Relaxed structures: Cs4WO5

In Cs4WO5, every Cs atom was replaced by Na, Rb or Tl. Each began in the structure of Cs4WO5, and the atoms and the lattice relaxed within its symmetry.

Cs4WO5 (I4), unstable to distortion according to a learned potential, relaxed in PBEsol:
{"group": "I4", "cell": {"a": 8.75, "c": 5.935}, "sites": [["Cs", "8c", 0.1092, 0.3016, 0.0047], ["O", "2a", 0, 0, 0.1476], ["O", "8c", 0.0684, 0.2005, 0.521], ["W", "2a", 0, 0, 0.4505]]}

Cs4WO5 (I4), unstable to distortion according to a learned potential, relaxed in r2SCAN:
{"group": "I4", "cell": {"a": 8.826, "c": 6.016}, "sites": [["Cs", "8c", 0.1071, 0.3012, 0.0026], ["O", "2a", 0, 0, 0.1529], ["O", "8c", 0.0677, 0.1986, 0.5215], ["W", "2a", 0, 0, 0.4515]]}

Na4WO5 (I4), relaxed in PBEsol:
{"group": "I4", "cell": {"a": 7.168, "c": 4.892}, "sites": [["Na", "8c", 0.0952, 0.3039, 0.0067], ["O", "2a", 0, 0, 0.0873], ["O", "8c", 0.079, 0.2471, 0.5325], ["W", "2a", 0, 0, 0.4566]]}

Na4WO5 (I4), relaxed in r2SCAN:
{"group": "I4", "cell": {"a": 7.141, "c": 4.869}, "sites": [["Na", "8c", 0.0935, 0.3048, 0.0077], ["O", "2a", 0, 0, 0.0865], ["O", "8c", 0.08, 0.2478, 0.5316], ["W", "2a", 0, 0, 0.4567]]}

Rb4WO5 (I4), unstable to distortion according to a learned potential, relaxed in PBEsol:
{"group": "I4", "cell": {"a": 8.345, "c": 5.711}, "sites": [["O", "2a", 0, 0, 0.1371], ["O", "8c", 0.0692, 0.2114, 0.524], ["Rb", "8c", 0.1052, 0.2993, 0.0039], ["W", "2a", 0, 0, 0.4521]]}

Rb4WO5 (I4), unstable to distortion according to a learned potential, relaxed in r2SCAN:
{"group": "I4", "cell": {"a": 8.347, "c": 5.771}, "sites": [["O", "2a", 0, 0, 0.1416], ["O", "8c", 0.0706, 0.2106, 0.5242], ["Rb", "8c", 0.0996, 0.301, 0.0023], ["W", "2a", 0, 0, 0.4529]]}

Tl4WO5 (I4), relaxed in PBEsol:
{"group": "I4", "cell": {"a": 9.419, "c": 3.98}, "sites": [["O", "2a", 0, 0, 0.0247], ["O", "8c", 0.1402, 0.146, 0.5352], ["Tl", "8c", 0.0936, 0.3071, 0.0137], ["W", "2a", 0, 0, 0.4801]]}

Tl4WO5 (I4), relaxed in r2SCAN:
{"group": "I4", "cell": {"a": 9.515, "c": 4.03}, "sites": [["O", "2a", 0, 0, 0.0322], ["O", "8c", 0.141, 0.1414, 0.538], ["Tl", "8c", 0.092, 0.3016, 0.0093], ["W", "2a", 0, 0, 0.4794]]}

Rb4WO5 (I4), held on the lattice of Cs4WO5, relaxed in HSE06:
{"group": "I4", "cell": {"a": 8.85, "c": 6.13}, "sites": [["O", "2a", 0, 0, 0.1586], ["O", "8c", 0.0561, 0.2005, 0.5243], ["Rb", "8c", 0.1322, 0.2864, 0.9983], ["W", "2a", 0, 0, 0.4518]]}

Rb4WO5 (I4), held on the lattice of Cs4WO5, relaxed in PBEsol:
{"group": "I4", "cell": {"a": 8.75, "c": 5.936}, "sites": [["O", "2a", 0, 0, 0.146], ["O", "8c", 0.0586, 0.2039, 0.5233], ["Rb", "8c", 0.1282, 0.2879, 0.0028], ["W", "2a", 0, 0, 0.4502]]}

Rb4WO5 (I4), held on the lattice of Cs4WO5, relaxed in r2SCAN:
{"group": "I4", "cell": {"a": 8.826, "c": 6.016}, "sites": [["O", "2a", 0, 0, 0.1511], ["O", "8c", 0.0575, 0.2021, 0.5235], ["Rb", "8c", 0.1277, 0.2867, 0.0011], ["W", "2a", 0, 0, 0.451]]}
